Relaxed structures: ZnS

In ZnS, one Zn atom in 24 (site 3 of 8) was replaced by Ti, V or W. All runs used one cell of 48 atoms, in which the atoms and the lattice relaxed.

ZnS (P3m1), relaxed in PBE0:
{"group": "P3m1", "cell": {"a": 3.831, "c": 25.062}, "sites": [["S", "1a", 0, 0, 0.0936], ["S", "1a", 0, 0, 0.3439], ["S", "1a", 0, 0, 0.5939], ["S", "1b", "1/3", "2/3", 0.7187], ["S", "1b", "1/3", "2/3", 0.9687], ["S", "1c", "2/3", "1/3", 0.2187], ["S", "1c", "2/3", "1/3", 0.469], ["S", "1c", "2/3", "1/3", 0.8439], ["Zn", "1a", 0, 0, 0.2501], ["Zn", "1a", 0, 0, 0.5002], ["Zn", "1a", 0, 0, 0.9999], ["Zn", "1b", "1/3", "2/3", 0.625], ["Zn", "1b", "1/3", "2/3", 0.8751], ["Zn", "1c", "2/3", "1/3", 0.1249], ["Zn", "1c", "2/3", "1/3", 0.3752], ["Zn", "1c", "2/3", "1/3", 0.7501]]}

Ti substituting for Zn (site 3 of 8) in ZnS (P3m1), 1 in 24, spin-polarized, relaxed in r2SCAN:
{"group": "P31m", "cell": {"a": 6.615, "c": 24.988}, "sites": [["S", "1a", 0, 0, 0.0931], ["S", "1a", 0, 0, 0.3443], ["S", "1a", 0, 0, 0.5969], ["S", "2b", "1/3", "2/3", 0.0934], ["S", "2b", "1/3", "2/3", 0.3419], ["S", "2b", "1/3", "2/3", 0.5945], ["S", "3c", 0, 0.3322, 0.218], ["S", "3c", 0, 0.3331, 0.8447], ["S", "3c", 0, 0.3476, 0.4673], ["S", "3c", 0, 0.6658, 0.72], ["S", "3c", 0, 0.6665, 0.969], ["Ti", "1a", 0, 0, 0.4988], ["Zn", "1a", 0, 0, 0.2503], ["Zn", "1a", 0, 0, 0.9997], ["Zn", "2b", "1/3", "2/3", 0.2486], ["Zn", "2b", "1/3", "2/3", 0.5009], ["Zn", "2b", "1/3", "2/3", 0], ["Zn", "3c", 0, 0.3328, 0.1244], ["Zn", "3c", 0, 0.3328, 0.751], ["Zn", "3c", 0, 0.3374, 0.3738], ["Zn", "3c", 0, 0.6655, 0.6266], ["Zn", "3c", 0, 0.6665, 0.8756]]}

Ti substituting for Zn (site 3 of 8) in ZnS (P3m1), 1 in 24, spin-polarized, relaxed in PBEsol:
{"group": "P31m", "cell": {"a": 6.573, "c": 24.83}, "sites": [["S", "1a", 0, 0, 0.0933], ["S", "1a", 0, 0, 0.3442], ["S", "1a", 0, 0, 0.5953], ["S", "2b", "1/3", "2/3", 0.0935], ["S", "2b", "1/3", "2/3", 0.3424], ["S", "2b", "1/3", "2/3", 0.5946], ["S", "3c", 0, 0.3325, 0.2182], ["S", "3c", 0, 0.3332, 0.8445], ["S", "3c", 0, 0.3436, 0.4677], ["S", "3c", 0, 0.6663, 0.7197], ["S", "3c", 0, 0.6665, 0.969], ["Ti", "1a", 0, 0, 0.4985], ["Zn", "1a", 0, 0, 0.2501], ["Zn", "1a", 0, 0, 0.9998], ["Zn", "2b", "1/3", "2/3", 0.2488], ["Zn", "2b", "1/3", "2/3", 0.5013], ["Zn", "2b", "1/3", "2/3", 0.9999], ["Zn", "3c", 0, 0.3329, 0.1244], ["Zn", "3c", 0, 0.3331, 0.7509], ["Zn", "3c", 0, 0.3365, 0.3739], ["Zn", "3c", 0, 0.666, 0.6264], ["Zn", "3c", 0, 0.6666, 0.8756]]}

Ti substituting for Zn (site 3 of 8) in ZnS (P3m1), 1 in 24, spin-polarized, relaxed in PBE0:
{"group": "P31m", "cell": {"a": 6.656, "c": 25.117}, "sites": [["S", "1a", 0, 0, 0.0932], ["S", "1a", 0, 0, 0.3442], ["S", "1a", 0, 0, 0.5973], ["S", "2b", "1/3", "2/3", 0.0935], ["S", "2b", "1/3", "2/3", 0.3419], ["S", "2b", "1/3", "2/3", 0.5945], ["S", "3c", 0, 0.3323, 0.2181], ["S", "3c", 0, 0.3331, 0.8447], ["S", "3c", 0, 0.3481, 0.4671], ["S", "3c", 0, 0.6657, 0.7201], ["S", "3c", 0, 0.6665, 0.9691], ["Ti", "1a", 0, 0, 0.499], ["Zn", "1a", 0, 0, 0.2502], ["Zn", "1a", 0, 0, 0.9997], ["Zn", "2b", "1/3", "2/3", 0.2485], ["Zn", "2b", "1/3", "2/3", 0.5006], ["Zn", "2b", "1/3", "2/3", 0], ["Zn", "3c", 0, 0.3328, 0.7511], ["Zn", "3c", 0, 0.3328, 0.1244], ["Zn", "3c", 0, 0.3373, 0.3737], ["Zn", "3c", 0, 0.6653, 0.6266], ["Zn", "3c", 0, 0.6665, 0.8755]]}

Ti substituting for Zn (site 3 of 8) in ZnS (P3m1), 1 in 24, spin-polarized, relaxed in HSE06:
{"group": "P31m", "cell": {"a": 6.663, "c": 25.14}, "sites": [["S", "1a", 0, 0, 0.0932], ["S", "1a", 0, 0, 0.3442], ["S", "1a", 0, 0, 0.5972], ["S", "2b", "1/3", "2/3", 0.0935], ["S", "2b", "1/3", "2/3", 0.342], ["S", "2b", "1/3", "2/3", 0.5944], ["S", "3c", 0, 0.3323, 0.2181], ["S", "3c", 0, 0.3331, 0.8447], ["S", "3c", 0, 0.3478, 0.4672], ["S", "3c", 0, 0.6658, 0.72], ["S", "3c", 0, 0.6665, 0.9691], ["Ti", "1a", 0, 0, 0.499], ["Zn", "1a", 0, 0, 0.2502], ["Zn", "1a", 0, 0, 0.9998], ["Zn", "2b", "1/3", "2/3", 0.2486], ["Zn", "2b", "1/3", "2/3", 0.5006], ["Zn", "2b", "1/3", "2/3", 0], ["Zn", "3c", 0, 0.3328, 0.751], ["Zn", "3c", 0, 0.3328, 0.1245], ["Zn", "3c", 0, 0.3373, 0.3737], ["Zn", "3c", 0, 0.6654, 0.6265], ["Zn", "3c", 0, 0.6665, 0.8755]]}

V substituting for Zn (site 3 of 8) in ZnS (P3m1), 1 in 24, spin-polarized, relaxed in r2SCAN:
{"group": "P31m", "cell": {"a": 6.613, "c": 24.909}, "sites": [["S", "1a", 0, 0, 0.0935], ["S", "1a", 0, 0, 0.3451], ["S", "1a", 0, 0, 0.5926], ["S", "2b", "1/3", "2/3", 0.0937], ["S", "2b", "1/3", "2/3", 0.3432], ["S", "2b", "1/3", "2/3", 0.5949], ["S", "3c", 0, 0.3325, 0.2187], ["S", "3c", 0, 0.3334, 0.8441], ["S", "3c", 0, 0.3456, 0.4688], ["S", "3c", 0, 0.6666, 0.9689], ["S", "3c", 0, 0.6671, 0.719], ["V", "1a", 0, 0, 0.4957], ["Zn", "1a", 0, 0, 0.2507], ["Zn", "1a", 0, 0, 0.9997], ["Zn", "2b", "1/3", "2/3", 0.2495], ["Zn", "2b", "1/3", "2/3", 0.5018], ["Zn", "2b", "1/3", "2/3", 0.9999], ["Zn", "3c", 0, 0.3329, 0.1247], ["Zn", "3c", 0, 0.3335, 0.7502], ["Zn", "3c", 0, 0.3369, 0.3751], ["Zn", "3c", 0, 0.6666, 0.8751], ["Zn", "3c", 0, 0.6691, 0.6252]]}

V substituting for Zn (site 3 of 8) in ZnS (P3m1), 1 in 24, spin-polarized, relaxed in PBEsol:
{"group": "P31m", "cell": {"a": 6.569, "c": 24.745}, "sites": [["S", "1a", 0, 0, 0.0936], ["S", "1a", 0, 0, 0.3449], ["S", "1a", 0, 0, 0.5913], ["S", "2b", "1/3", "2/3", 0.0937], ["S", "2b", "1/3", "2/3", 0.3436], ["S", "2b", "1/3", "2/3", 0.5949], ["S", "3c", 0, 0.3328, 0.2188], ["S", "3c", 0, 0.3334, 0.844], ["S", "3c", 0, 0.3423, 0.4693], ["S", "3c", 0, 0.6666, 0.9688], ["S", "3c", 0, 0.6674, 0.7187], ["V", "1a", 0, 0, 0.4958], ["Zn", "1a", 0, 0, 0.2507], ["Zn", "1a", 0, 0, 0.9998], ["Zn", "2b", "1/3", "2/3", 0.2498], ["Zn", "2b", "1/3", "2/3", 0.5018], ["Zn", "2b", "1/3", "2/3", 0.9999], ["Zn", "3c", 0, 0.3331, 0.1249], ["Zn", "3c", 0, 0.3337, 0.75], ["Zn", "3c", 0, 0.336, 0.3754], ["Zn", "3c", 0, 0.6667, 0.875], ["Zn", "3c", 0, 0.6696, 0.6249]]}

W substituting for Zn (site 3 of 8) in ZnS (P3m1), 1 in 24, relaxed in r2SCAN:
{"group": "P31m", "cell": {"a": 6.605, "c": 24.957}, "sites": [["S", "1a", 0, 0, 0.0934], ["S", "1a", 0, 0, 0.3442], ["S", "1a", 0, 0, 0.5923], ["S", "2b", "1/3", "2/3", 0.0935], ["S", "2b", "1/3", "2/3", 0.343], ["S", "2b", "1/3", "2/3", 0.5945], ["S", "3c", 0, 0.3327, 0.2184], ["S", "3c", 0, 0.3333, 0.8443], ["S", "3c", 0, 0.3342, 0.4687], ["S", "3c", 0, 0.6666, 0.9689], ["S", "3c", 0, 0.667, 0.7193], ["W", "1a", 0, 0, 0.4985], ["Zn", "1a", 0, 0, 0.2503], ["Zn", "1a", 0, 0, 0.9998], ["Zn", "2b", "1/3", "2/3", 0.2494], ["Zn", "2b", "1/3", "2/3", 0.5012], ["Zn", "2b", "1/3", "2/3", 0.9999], ["Zn", "3c", 0, 0.3331, 0.1247], ["Zn", "3c", 0, 0.3336, 0.7505], ["Zn", "3c", 0, 0.3358, 0.3745], ["Zn", "3c", 0, 0.6666, 0.8753], ["Zn", "3c", 0, 0.6672, 0.6257]]}

W substituting for Zn (site 3 of 8) in ZnS (P3m1), 1 in 24, relaxed in PBEsol:
{"group": "P31m", "cell": {"a": 6.565, "c": 24.812}, "sites": [["S", "1a", 0, 0, 0.0934], ["S", "1a", 0, 0, 0.3441], ["S", "1a", 0, 0, 0.5914], ["S", "2b", "1/3", "2/3", 0.0936], ["S", "2b", "1/3", "2/3", 0.3432], ["S", "2b", "1/3", "2/3", 0.5946], ["S", "3c", 0, 0.3321, 0.4687], ["S", "3c", 0, 0.3329, 0.2185], ["S", "3c", 0, 0.3334, 0.8443], ["S", "3c", 0, 0.6666, 0.9689], ["S", "3c", 0, 0.6672, 0.7192], ["W", "1a", 0, 0, 0.4982], ["Zn", "1a", 0, 0, 0.25], ["Zn", "1a", 0, 0, 0.9999], ["Zn", "2b", "1/3", "2/3", 0.2494], ["Zn", "2b", "1/3", "2/3", 0.5016], ["Zn", "2b", "1/3", "2/3", 0.9999], ["Zn", "3c", 0, 0.3331, 0.1247], ["Zn", "3c", 0, 0.3337, 0.7506], ["Zn", "3c", 0, 0.3353, 0.3743], ["Zn", "3c", 0, 0.6667, 0.8754], ["Zn", "3c", 0, 0.6674, 0.6258]]}

W substituting for Zn (site 3 of 8) in ZnS (P3m1), 1 in 24, relaxed in r2SCAN+rVV10:
{"group": "P31m", "cell": {"a": 6.578, "c": 24.869}, "sites": [["S", "1a", 0, 0, 0.0933], ["S", "1a", 0, 0, 0.3444], ["S", "1a", 0, 0, 0.5923], ["S", "2b", "1/3", "2/3", 0.0935], ["S", "2b", "1/3", "2/3", 0.3429], ["S", "2b", "1/3", "2/3", 0.5945], ["S", "3c", 0, 0.3326, 0.2184], ["S", "3c", 0, 0.3333, 0.8442], ["S", "3c", 0, 0.335, 0.4686], ["S", "3c", 0, 0.6666, 0.9689], ["S", "3c", 0, 0.667, 0.7193], ["W", "1a", 0, 0, 0.4984], ["Zn", "1a", 0, 0, 0.2504], ["Zn", "1a", 0, 0, 0.9998], ["Zn", "2b", "1/3", "2/3", 0.2493], ["Zn", "2b", "1/3", "2/3", 0.5014], ["Zn", "2b", "1/3", "2/3", 0], ["Zn", "3c", 0, 0.333, 0.1247], ["Zn", "3c", 0, 0.3336, 0.7506], ["Zn", "3c", 0, 0.3361, 0.3745], ["Zn", "3c", 0, 0.6666, 0.8754], ["Zn", "3c", 0, 0.6673, 0.6258]]}

W substituting for Zn (site 3 of 8) in ZnS (P3m1), 1 in 24, relaxed in PBE0:
{"group": "P31m", "cell": {"a": 6.645, "c": 25.079}, "sites": [["S", "1a", 0, 0, 0.0935], ["S", "1a", 0, 0, 0.3442], ["S", "1a", 0, 0, 0.5926], ["S", "2b", "1/3", "2/3", 0.0936], ["S", "2b", "1/3", "2/3", 0.3432], ["S", "2b", "1/3", "2/3", 0.5944], ["S", "3c", 0, 0.3328, 0.2186], ["S", "3c", 0, 0.3333, 0.8442], ["S", "3c", 0, 0.334, 0.4687], ["S", "3c", 0, 0.6666, 0.9689], ["S", "3c", 0, 0.6669, 0.7192], ["W", "1a", 0, 0, 0.4988], ["Zn", "1a", 0, 0, 0.2502], ["Zn", "1a", 0, 0, 0.9998], ["Zn", "2b", "1/3", "2/3", 0.2495], ["Zn", "2b", "1/3", "2/3", 0.5009], ["Zn", "2b", "1/3", "2/3", 0.9999], ["Zn", "3c", 0, 0.3331, 0.1248], ["Zn", "3c", 0, 0.3335, 0.7504], ["Zn", "3c", 0, 0.3354, 0.3746], ["Zn", "3c", 0, 0.6666, 0.8752], ["Zn", "3c", 0, 0.6672, 0.6256]]}

W substituting for Zn (site 3 of 8) in ZnS (P3m1), 1 in 24, relaxed in HSE06:
{"group": "P31m", "cell": {"a": 6.652, "c": 25.102}, "sites": [["S", "1a", 0, 0, 0.0935], ["S", "1a", 0, 0, 0.3442], ["S", "1a", 0, 0, 0.5924], ["S", "2b", "1/3", "2/3", 0.0936], ["S", "2b", "1/3", "2/3", 0.3432], ["S", "2b", "1/3", "2/3", 0.5944], ["S", "3c", 0, 0.3329, 0.2186], ["S", "3c", 0, 0.3333, 0.4687], ["S", "3c", 0, 0.3333, 0.8442], ["S", "3c", 0, 0.6666, 0.9689], ["S", "3c", 0, 0.6669, 0.7192], ["W", "1a", 0, 0, 0.4987], ["Zn", "1a", 0, 0, 0.2502], ["Zn", "1a", 0, 0, 0.9998], ["Zn", "2b", "1/3", "2/3", 0.2496], ["Zn", "2b", "1/3", "2/3", 0.5009], ["Zn", "2b", "1/3", "2/3", 0.9999], ["Zn", "3c", 0, 0.3331, 0.1248], ["Zn", "3c", 0, 0.3335, 0.7504], ["Zn", "3c", 0, 0.3353, 0.3746], ["Zn", "3c", 0, 0.6666, 0.8752], ["Zn", "3c", 0, 0.6672, 0.6255]]}
